Relaxed structures: Fe5Sn

In Fe5Sn, every Sn atom was replaced by Ge or In. Each began in the structure of Fe5Sn, and the atoms and the lattice relaxed within its symmetry.

Fe5Sn (P-3m1), spin-polarized, relaxed in LDA (Quantum ESPRESSO):
{"group": "P-3m1", "cell": {"a": 4.032, "c": 5.079}, "sites": [["Fe", "1a", 0, 0, 0], ["Fe", "2d", "1/3", "2/3", 0.1648], ["Fe", "2d", "1/3", "2/3", 0.7066], ["Sn", "1b", 0, 0, 0.5]]}

Fe5Sn (P-3m1), spin-polarized, relaxed in MS-PBEl (VASP):
{"group": "P-3m1", "cell": {"a": 4.145, "c": 5.213}, "sites": [["Fe", "1a", 0, 0, 0], ["Fe", "2d", "1/3", "2/3", 0.1701], ["Fe", "2d", "1/3", "2/3", 0.7085], ["Sn", "1b", 0, 0, 0.5]]}

Fe5Sn (P-3m1), spin-polarized, relaxed in SCAN (VASP):
{"group": "P-3m1", "cell": {"a": 4.15, "c": 5.211}, "sites": [["Fe", "1a", 0, 0, 0], ["Fe", "2d", "1/3", "2/3", 0.1699], ["Fe", "2d", "1/3", "2/3", 0.7108], ["Sn", "1b", 0, 0, 0.5]]}

Fe5Ge (P-3m1), spin-polarized, relaxed in LDA (Quantum ESPRESSO):
{"group": "P-3m1", "cell": {"a": 3.929, "c": 4.821}, "sites": [["Fe", "1a", 0, 0, 0], ["Fe", "2d", "1/3", "2/3", 0.1652], ["Fe", "2d", "1/3", "2/3", 0.6739], ["Ge", "1b", 0, 0, 0.5]]}

Fe5Ge (P-3m1), spin-polarized, relaxed in SCAN (VASP) (doubtful):
{"group": "P-3m1", "cell": {"a": 4.052, "c": 4.974}, "sites": [["Fe", "1a", 0, 0, 0], ["Fe", "2d", "1/3", "2/3", 0.1759], ["Fe", "2d", "1/3", "2/3", 0.6835], ["Ge", "1b", 0, 0, 0.5]]}

Fe5In (P-3m1), spin-polarized, relaxed in PBEsol (VASP):
{"group": "P-3m1", "cell": {"a": 4.088, "c": 5.175}, "sites": [["Fe", "1a", 0, 0, 0], ["Fe", "2d", "1/3", "2/3", 0.1693], ["Fe", "2d", "1/3", "2/3", 0.7146], ["In", "1b", 0, 0, 0.5]]}

Fe5In (P-3m1), spin-polarized, relaxed in LDA (Quantum ESPRESSO):
{"group": "P-3m1", "cell": {"a": 4.031, "c": 5.096}, "sites": [["Fe", "1a", 0, 0, 0], ["Fe", "2d", "1/3", "2/3", 0.1683], ["Fe", "2d", "1/3", "2/3", 0.7138], ["In", "1b", 0, 0, 0.5]]}

Fe5In (P-3m1), spin-polarized, relaxed in MS-PBEl (VASP):
{"group": "P-3m1", "cell": {"a": 4.144, "c": 5.254}, "sites": [["Fe", "1a", 0, 0, 0], ["Fe", "2d", "1/3", "2/3", 0.1693], ["Fe", "2d", "1/3", "2/3", 0.7132], ["In", "1b", 0, 0, 0.5]]}

Fe5In (P-3m1), spin-polarized, relaxed in SCAN (VASP):
{"group": "P-3m1", "cell": {"a": 4.141, "c": 5.245}, "sites": [["Fe", "1a", 0, 0, 0], ["Fe", "2d", "1/3", "2/3", 0.169], ["Fe", "2d", "1/3", "2/3", 0.7139], ["In", "1b", 0, 0, 0.5]]}

Fe5Ge (P-3m1), held on the lattice of Fe5Sn, spin-polarized, relaxed in PBEsol (VASP):
{"group": "P-3m1", "cell": {"a": 4.086, "c": 5.151}, "sites": [["Fe", "1a", 0, 0, 0], ["Fe", "2d", "1/3", "2/3", 0.1681], ["Fe", "2d", "1/3", "2/3", 0.6831], ["Ge", "1b", 0, 0, 0.5]]}

Fe5Ge (P-3m1), held on the lattice of Fe5Sn, spin-polarized, relaxed in LDA (Quantum ESPRESSO):
{"group": "P-3m1", "cell": {"a": 4.034, "c": 5.081}, "sites": [["Fe", "1a", 0, 0, 0], ["Fe", "2d", "1/3", "2/3", 0.1659], ["Fe", "2d", "1/3", "2/3", 0.6794], ["Ge", "1b", 0, 0, 0.5]]}

Fe5Ge (P-3m1), held on the lattice of Fe5Sn, spin-polarized, relaxed in SCAN (VASP):
{"group": "P-3m1", "cell": {"a": 4.15, "c": 5.211}, "sites": [["Fe", "1a", 0, 0, 0], ["Fe", "2d", "1/3", "2/3", 0.1709], ["Fe", "2d", "1/3", "2/3", 0.685], ["Ge", "1b", 0, 0, 0.5]]}
